Relaxed structures: Ga5Al3P6As2

In Ga5Al3P6As2, one P atom in 12 (site 4 of 6) was replaced by C or Si. All runs used one cell of 32 atoms, in which the atoms and the lattice relaxed.

Ga5Al3P6As2 (Cm), relaxed in r2SCAN+D3(BJ)-ATM:
{"group": "Cm", "cell": {"a": 12.878, "b": 3.886, "c": 13.458, "beta": 100.04}, "sites": [["Al", "2a", 0.0008, 0.5, 0.7529], ["Al", "2a", 0.0054, 0, 0.5056], ["Al", "2a", 0.2525, 0, 0.3704], ["As", "2a", 0.0613, 0, 0.3416], ["As", "2a", 0.3144, 0.5, 0.471], ["Ga", "2a", 0.2472, 0.5, 0.1218], ["Ga", "2a", 0.2497, 0, 0.8765], ["Ga", "2a", 0.2505, 0.5, 0.6314], ["Ga", "2a", 0.4955, 0, 0.2429], ["Ga", "2a", 0.4985, 0.5, 0.9986], ["P", "2a", 0.0607, 0.5, 0.0902], ["P", "2a", 0.0628, 0, 0.8447], ["P", "2a", 0.0649, 0.5, 0.5985], ["P", "2a", 0.31, 0, 0.2133], ["P", "2a", 0.3118, 0.5, 0.9682], ["P", "2a", 0.3138, 0, 0.7225]]}

C substituting for P (site 4 of 6) in Ga5Al3P6As2 (Cm), 1 in 12, relaxed in r2SCAN:
32
Lattice="6.4006 1.9163 0.0043 -0.0003 7.6662 -0.0011 4.0827 -1.9186 13.2618" pbc="T T T"
P 2.331 3.809 0.338
P 2.284 7.69 0.381
Ga 2.913 1.931 1.618
Ga 2.867 5.735 1.582
P 5.24 1.943 1.992
P 5.216 5.721 1.962
Al 5.806 7.655 3.185
Al 5.779 3.843 3.27
P 1.724 5.743 3.647
P 1.717 1.922 3.66
Ga 2.331 -0.002 4.866
Ga 2.33 3.834 4.883
P 4.643 7.66 5.27
P 4.629 3.836 5.351
Al 5.185 1.889 6.567
Al 5.167 5.774 6.589
As 7.564 1.908 7.014
As 7.551 5.757 7.025
Al 8.117 3.834 8.388
Al 8.092 7.666 8.423
As 4.106 1.856 8.77
As 4.098 5.8 8.803
Ga 4.739 3.812 10.106
Ga 4.596 0.013 10.392
P 6.991 0.047 10.497
P 7.064 3.788 10.476
Ga 7.922 1.9 11.736
Ga 7.627 5.761 11.652
C 9.925 1.915 12.081
P 9.936 5.748 12.098
Ga 10.429 0.238 13.136
Ga 4.051 1.677 13.118

C substituting for P (site 4 of 6) in Ga5Al3P6As2 (Cm), 1 in 12, relaxed in PBEsol:
32
Lattice="6.386 1.9108 0.0048 0.0003 7.6422 -0.0011 4.0741 -1.9124 13.2449" pbc="T T T"
P 2.322 3.797 0.33
P 2.276 7.666 0.377
Ga 2.907 1.926 1.612
Ga 2.859 5.716 1.575
P 5.202 5.703 1.949
P 5.228 1.939 1.982
Al 5.794 7.63 3.173
Al 5.763 3.834 3.267
P 1.714 1.917 3.649
P 1.722 5.725 3.637
Ga 2.326 -0.001 4.853
Ga 2.326 3.822 4.871
P 4.618 3.825 5.346
P 4.633 7.636 5.253
Al 5.17 1.88 6.559
Al 5.15 5.76 6.583
As 7.552 1.902 7
As 7.537 5.741 7.01
Al 8.098 3.822 8.386
Al 8.074 7.642 8.423
As 4.103 1.843 8.766
As 4.095 5.789 8.802
Ga 4.728 3.799 10.098
Ga 4.586 0.014 10.39
P 6.971 0.053 10.494
P 7.048 3.771 10.474
Ga 7.614 5.744 11.639
Ga 7.911 1.894 11.725
C 9.902 1.909 12.071
P 9.917 5.731 12.092
Ga 10.407 0.241 13.118
Ga 4.044 1.669 13.099

C substituting for P (site 4 of 6) in Ga5Al3P6As2 (Cm), 1 in 12, relaxed in r2SCAN+D3(BJ)-ATM:
32
Lattice="6.3785 1.9095 0.0042 -0.0002 7.6387 -0.0011 4.0683 -1.9118 13.2171" pbc="T T T"
P 2.321 3.795 0.335
P 2.274 7.662 0.379
Ga 2.902 1.924 1.612
Ga 2.856 5.714 1.576
P 5.221 1.936 1.984
P 5.197 5.701 1.953
Al 5.786 7.627 3.173
Al 5.758 3.83 3.259
P 1.711 1.915 3.647
P 1.718 5.722 3.634
Ga 2.322 -0.002 4.848
Ga 2.322 3.82 4.866
P 4.613 3.822 5.334
P 4.627 7.633 5.25
Al 5.167 1.882 6.545
Al 5.149 5.754 6.567
As 7.54 1.901 6.99
As 7.526 5.737 7.001
Al 8.09 3.82 8.36
Al 8.065 7.638 8.395
As 4.094 1.849 8.741
As 4.085 5.78 8.775
Ga 4.723 3.798 10.072
Ga 4.581 0.013 10.358
P 7.04 3.773 10.442
P 6.966 0.048 10.462
Ga 7.6 5.741 11.613
Ga 7.894 1.893 11.697
C 9.89 1.908 12.041
P 9.902 5.727 12.059
Ga 10.392 0.237 13.092
Ga 4.036 1.672 13.073

Si substituting for P (site 4 of 6) in Ga5Al3P6As2 (Cm), 1 in 12, relaxed in r2SCAN:
32
Lattice="6.4851 1.9392 0.0065 -0.0013 7.7612 0.0002 4.1406 -1.9407 13.3963" pbc="T T T"
Ga 0.035 0.004 0.056
Ga 6.502 5.813 0.072
P 2.359 3.89 0.433
P 2.38 7.748 0.435
Ga 2.967 1.942 1.657
Ga 2.977 5.815 1.677
P 5.31 1.925 2.101
P 5.314 5.834 2.117
Al 5.908 3.875 3.314
Al 5.9 7.765 3.351
P 1.771 1.937 3.712
P 1.768 5.824 3.722
Ga 2.38 0.003 4.946
Ga 2.379 3.877 4.937
P 4.705 3.877 5.359
P 4.7 7.764 5.397
Al 5.256 1.953 6.622
Al 5.261 5.808 6.611
As 7.649 1.944 7.088
As 7.653 5.817 7.081
Al 8.215 3.881 8.449
Al 8.219 7.76 8.435
As 4.145 1.947 8.798
As 4.145 5.814 8.78
Ga 4.76 -0.009 10.135
Ga 4.75 3.888 10.146
P 7.097 -0.003 10.513
P 7.077 3.884 10.532
Ga 7.677 1.936 11.766
Ga 7.69 5.825 11.763
Si 10.032 1.938 12.161
P 10.041 5.819 12.191

Si substituting for P (site 4 of 6) in Ga5Al3P6As2 (Cm), 1 in 12, relaxed in PBEsol:
32
Lattice="6.4729 1.9343 0.0063 -0.0012 7.7413 0.0004 4.1323 -1.9353 13.3748" pbc="T T T"
Ga 0.036 0.003 0.054
Ga 6.491 5.8 0.072
P 2.353 3.881 0.432
P 2.374 7.727 0.434
Ga 2.961 1.937 1.651
Ga 2.973 5.8 1.673
P 5.298 1.919 2.09
P 5.303 5.821 2.109
Al 5.898 3.864 3.302
Al 5.889 7.746 3.346
P 1.77 1.932 3.701
P 1.765 5.809 3.713
Ga 2.375 0.003 4.933
Ga 2.373 3.867 4.923
P 4.693 3.867 5.342
P 4.687 7.744 5.388
Al 5.242 1.95 6.61
Al 5.249 5.791 6.596
As 7.636 1.939 7.071
As 7.641 5.801 7.064
Al 8.197 3.871 8.444
Al 8.201 7.74 8.428
As 4.14 1.943 8.789
As 4.14 5.799 8.768
Ga 4.754 -0.01 10.124
Ga 4.741 3.88 10.139
P 7.083 -0.002 10.504
P 7.062 3.875 10.524
Ga 7.679 5.811 11.749
Ga 7.662 1.932 11.751
Si 10.013 1.934 12.145
P 10.022 5.805 12.176

Si substituting for P (site 4 of 6) in Ga5Al3P6As2 (Cm), 1 in 12, relaxed in r2SCAN+D3(BJ)-ATM:
32
Lattice="6.4623 1.9321 0.0065 -0.0013 7.7328 0.0002 4.1261 -1.9336 13.3507" pbc="T T T"
Ga 0.034 0.004 0.057
Ga 6.479 5.792 0.072
P 2.35 3.876 0.432
P 2.371 7.719 0.433
Ga 2.956 1.935 1.651
Ga 2.966 5.794 1.671
P 5.291 1.918 2.093
P 5.294 5.813 2.109
Al 5.887 3.86 3.302
Al 5.879 7.737 3.341
P 1.765 1.93 3.698
P 1.762 5.802 3.709
Ga 2.372 0.003 4.929
Ga 2.37 3.863 4.92
P 4.688 3.863 5.34
P 4.682 7.735 5.379
Al 5.237 1.946 6.6
Al 5.243 5.786 6.588
As 7.623 1.937 7.062
As 7.627 5.795 7.056
Al 8.186 3.867 8.421
Al 8.19 7.732 8.407
As 4.132 1.94 8.768
As 4.132 5.793 8.75
Ga 4.744 -0.009 10.1
Ga 4.734 3.874 10.112
P 7.073 -0.003 10.478
P 7.053 3.87 10.497
Ga 7.65 1.929 11.726
Ga 7.664 5.804 11.724
Si 9.997 1.931 12.12
P 10.006 5.798 12.151
